Relaxed structures: LaFe2AsN

Films of LaFe2AsN with (100) faces were cut to different thicknesses. Each has the bulk's composition, and bare surfaces. Indices refer to the conventional cell of the ordered crystal (Cmcm). The in-plane lattice was held at the bulk's, and all atoms relaxed.

The (100) surface of LaFe2AsN (Cmcm), 3.8 Å film, relaxed in PBEsol (VASP) (doubtful):
20
Lattice="10.6973 0 0 0 6.8264 0 0 0 14.9196" pbc="T T F"
As 2.56 1.707 6.232
As 8.137 5.12 6.232
La 10.021 1.707 6.447
La 0.676 5.12 6.447
N 5.349 0 6.729
N 5.349 3.413 6.729
Fe 7.001 0.359 6.974
Fe 7.001 3.054 6.974
Fe 3.696 3.772 6.974
Fe 3.696 6.468 6.974
Fe 1.653 0.359 7.945
Fe 1.653 3.054 7.945
Fe 9.045 3.772 7.945
Fe 9.045 6.468 7.945
N 0 0 8.19
N 0 3.413 8.19
La 4.672 1.707 8.472
La 6.025 5.12 8.472
As 7.909 1.707 8.688
As 2.788 5.12 8.688

The (100) surface of LaFe2AsN (Cmcm), 5.8 Å film, relaxed in PBEsol (VASP) (doubtful):
30
Lattice="10.6973 0 0 0 6.8264 0 0 0 16.8393" pbc="T T F"
N 5.349 0 6.453
As 2.462 1.707 6.469
N 5.349 3.413 6.453
As 8.235 5.12 6.469
La 10.106 1.707 6.623
La 0.591 5.12 6.623
Fe 6.998 0.353 6.661
Fe 6.998 3.061 6.661
Fe 3.699 3.766 6.661
Fe 3.699 6.474 6.661
N 0 0 8.42
Fe 1.75 0.373 8.42
La 4.764 1.707 8.42
As 7.722 1.707 8.42
Fe 1.75 3.04 8.42
N 0 3.413 8.42
Fe 8.948 3.786 8.42
As 2.975 5.12 8.42
La 5.933 5.12 8.42
Fe 8.948 6.453 8.42
Fe 6.998 0.353 10.178
La 10.106 1.707 10.216
Fe 6.998 3.061 10.178
Fe 3.699 3.766 10.178
La 0.591 5.12 10.216
Fe 3.699 6.474 10.178
N 5.349 0 10.386
As 2.462 1.707 10.37
N 5.349 3.413 10.386
As 8.235 5.12 10.37

The (100) surface of LaFe2AsN (Cmcm), 7.7 Å film, relaxed in PBEsol (VASP) (doubtful):
40
Lattice="10.6973 0 0 0 6.8264 0 0 0 18.7589" pbc="T T F"
As 2.467 1.707 6.442
As 8.23 5.12 6.442
N 5.349 0 6.487
N 5.349 3.413 6.487
La 10.073 1.707 6.57
La 0.624 5.12 6.57
Fe 6.993 0.378 6.723
Fe 6.993 3.035 6.723
Fe 3.704 3.791 6.723
Fe 3.704 6.449 6.723
N 0 0 8.313
Fe 1.73 0.37 8.333
Fe 1.73 3.043 8.333
N 0 3.413 8.313
Fe 8.968 3.783 8.333
Fe 8.968 6.456 8.333
La 4.787 1.707 8.406
La 5.91 5.12 8.406
As 7.753 1.707 8.51
As 2.944 5.12 8.51
As 2.404 1.707 10.249
As 8.293 5.12 10.249
N 5.349 0 10.446
Fe 7.078 0.37 10.425
La 10.136 1.707 10.353
Fe 7.078 3.043 10.425
N 5.349 3.413 10.446
Fe 3.619 3.783 10.425
La 0.562 5.12 10.353
Fe 3.619 6.456 10.425
Fe 1.644 0.378 12.036
Fe 1.644 3.035 12.036
Fe 9.053 3.791 12.036
Fe 9.053 6.449 12.036
La 4.725 1.707 12.188
La 5.973 5.12 12.188
N 0 0 12.272
As 7.816 1.707 12.317
N 0 3.413 12.272
As 2.882 5.12 12.317
